Relaxed structures: NaLaTa2O6

Biaxial strain was applied to NaLaTa2O6 in the (110) plane. Positive strain is tensile. The atoms and the rest of the lattice relaxed, so that the only stress is the imposed one.

NaLaTa2O6 (P4/mmm), -2% biaxial strain in the (110) plane, relaxed in PBEsol (VASP):
{"group": "Cmmm", "cell": {"a": 5.55, "b": 5.777, "c": 7.81}, "sites": [["La", "2c", 0, 0.5, 0.5], ["Na", "2b", 0, 0.5, 0], ["O", "2a", 0, 0, 0], ["O", "2d", 0, 0, 0.5], ["O", "8m", 0.25, 0.25, 0.2634], ["Ta", "4k", 0, 0, 0.2475]]}

NaLaTa2O6 (P4/mmm), -1% biaxial strain in the (110) plane, relaxed in PBEsol (VASP):
{"group": "Cmmm", "cell": {"a": 5.606, "b": 5.72, "c": 7.89}, "sites": [["La", "2c", 0, 0.5, 0.5], ["Na", "2b", 0, 0.5, 0], ["O", "2a", 0, 0, 0], ["O", "2d", 0, 0, 0.5], ["O", "8m", 0.25, 0.25, 0.2637], ["Ta", "4k", 0, 0, 0.2474]]}

NaLaTa2O6 (P4/mmm), +1% biaxial strain in the (110) plane, relaxed in PBEsol (VASP):
{"group": "Cmmm", "cell": {"a": 5.606, "b": 5.72, "c": 8.049}, "sites": [["La", "2c", 0, 0.5, 0.5], ["Na", "2b", 0, 0.5, 0], ["O", "2a", 0, 0, 0], ["O", "2d", 0, 0, 0.5], ["O", "8m", 0.25, 0.25, 0.2643], ["Ta", "4k", 0, 0, 0.2472]]}

NaLaTa2O6 (P4/mmm), +2% biaxial strain in the (110) plane, relaxed in PBEsol (VASP):
{"group": "Cmmm", "cell": {"a": 5.549, "b": 5.776, "c": 8.129}, "sites": [["La", "2c", 0, 0.5, 0.5], ["Na", "2b", 0, 0.5, 0], ["O", "2a", 0, 0, 0], ["O", "2d", 0, 0, 0.5], ["O", "8m", 0.25, 0.25, 0.2644], ["Ta", "4k", 0, 0, 0.2469]]}

NaLaTa2O6 (P4/mmm), +2% biaxial strain in the (110) plane, other dimensions held, relaxed in PBEsol (VASP):
{"group": "Cmmm", "cell": {"a": 5.663, "b": 5.776, "c": 8.129}, "sites": [["La", "2c", 0, 0.5, 0.5], ["Na", "2b", 0, 0.5, 0], ["O", "2a", 0, 0, 0], ["O", "2d", 0, 0, 0.5], ["O", "8m", 0.25, 0.25, 0.2652], ["Ta", "4k", 0, 0, 0.2477]]}
